ZrSc2Pt3In3 (Amm2)

This crystal was derived from ScPtZn (P-62m) by replacing 33.3% of the Sc by Zr in an ordered pattern, then replacing Zn by In.

The DFT code relaxed the cell in r2SCAN, with the DFT code's soft PAW datasets, plane waves to 500 eV, Gaussian smearing of 0.1 eV. A copy was also relaxed with the hybrid HSE06, PBEsol and the machine-learned potential PET-OMAD-S.

Computing times, on virtual CPUs of a shared AMD EPYC server
Method | k-points | One run
r2SCAN | 6×6×10 | 1.9 min on 1 CPU
PBEsol | 6×6×10 | 80 s on 1 CPU
r2SCAN+D3(BJ) | 6×6×10 | 1.8 min on 2 CPUs
HSE06 | 6×6×10 | 79 s on 12 CPUs
HSE12 | 6×6×10 | 86 s on 12 CPUs
PET-OMAD-S | n/a | under 1 s on 1 CPU
One run is the wall time to compute the 9-atom cell from scratch, at fixed geometry with those k-points, plus any analysis of its bands, orbitals and charges, which differs between methods.

HSE06 tends to make a metal's bands too wide and its moments too large, so a GGA is often nearer to measurement. The density of states is a broadened average over interpolated bands, and can be 20% or more from the value at the Fermi level itself.

The crystal is orthorhombic, Amm2 (No. 38), with a = 3.497 Å, b = 13.133 Å, c = 7.598 Å. Its sites are Zr 2a (0, 0, 0.398); Sc 4d (0, 0.3023, 0.301); In 2b (1/2, 0, 0.733), 4e (1/2, 0.1397, 0.133); Pt 2a (0, 0, 0.007), 4e (1/2, 0.1632, 0.497).

Method | Formation energy (eV/atom) | Volume per atom (Å³) | Bulk modulus (GPa) | Density of states at E_F (states/eV per atom)
r2SCAN | −1.010 | 19.39 | n/a | 0.52
HSE06 | −1.063 | 19.30 | n/a | 0.41
PBEsol | −0.912 | 18.92 | n/a | 0.55
PET-OMAD-S | −0.901 | 19.00 | 126 | n/a

It has no band gap in r2SCAN, and the states at the Fermi level are mainly Sc d and In p. It has none in HSE06 or HSE12 either.

At 0 K, PET-OMAD-S finds no imaginary vibration in a supercell of 18 atoms.